Relaxed structures: Cd2ZnTe3

Biaxial strain was applied to Cd2ZnTe3 in the (010) plane. Positive strain is tensile. Indices refer to the conventional cell of the ordered crystal (Cmc21). On the hexagonal axes of the simpler crystal in which Zn and Cd aren't told apart, (010) is of the type {10-10}. The atoms and the rest of the lattice relaxed, so that the only stress is the imposed one.

Cd2ZnTe3 (Cmc21), -1% biaxial strain in the (010) plane, relaxed in PBEsol (VASP):
{"group": "Cmc2_1", "cell": {"a": 4.423, "b": 23.562, "c": 7.292}, "sites": [["Cd", "4a", 0, 0.2228, 0.9982], ["Cd", "4a", 0, 0.4457, 0.5014], ["Te", "4a", 0, 0.1119, 0.8595], ["Te", "4a", 0, 0.215, 0.3803], ["Te", "4a", 0, 0.4406, 0.8857], ["Zn", "4a", 0, 0.11, 0.4999]]}

Cd2ZnTe3 (Cmc21), +1% biaxial strain in the (010) plane, relaxed in PBEsol (VASP):
{"group": "Cmc2_1", "cell": {"a": 4.513, "b": 23.12, "c": 7.439}, "sites": [["Cd", "4a", 0, 0.2221, 0.0004], ["Cd", "4a", 0, 0.4457, 0.5038], ["Te", "4a", 0, 0.1097, 0.8572], ["Te", "4a", 0, 0.2174, 0.3788], ["Te", "4a", 0, 0.4387, 0.884], ["Zn", "4a", 0, 0.1107, 0.5008]]}

Cd2ZnTe3 (Cmc21), +2% biaxial strain in the (010) plane, relaxed in PBEsol (VASP):
{"group": "Cmc2_1", "cell": {"a": 4.557, "b": 22.912, "c": 7.513}, "sites": [["Cd", "4a", 0, 0.2219, 0.0013], ["Cd", "4a", 0, 0.4456, 0.5048], ["Te", "4a", 0, 0.1087, 0.8563], ["Te", "4a", 0, 0.2184, 0.3781], ["Te", "4a", 0, 0.4379, 0.8833], ["Zn", "4a", 0, 0.111, 0.5012]]}

Cd2ZnTe3 (Cmc21), +2% biaxial strain in the (010) plane, other dimensions held, relaxed in PBEsol (VASP):
{"group": "Cmc2_1", "cell": {"a": 4.557, "b": 23.338, "c": 7.513}, "sites": [["Cd", "4a", 0, 0.2224, 0.0004], ["Cd", "4a", 0, 0.4456, 0.5031], ["Te", "4a", 0, 0.1099, 0.8576], ["Te", "4a", 0, 0.2173, 0.3789], ["Te", "4a", 0, 0.4389, 0.8839], ["Zn", "4a", 0, 0.1107, 0.501]]}
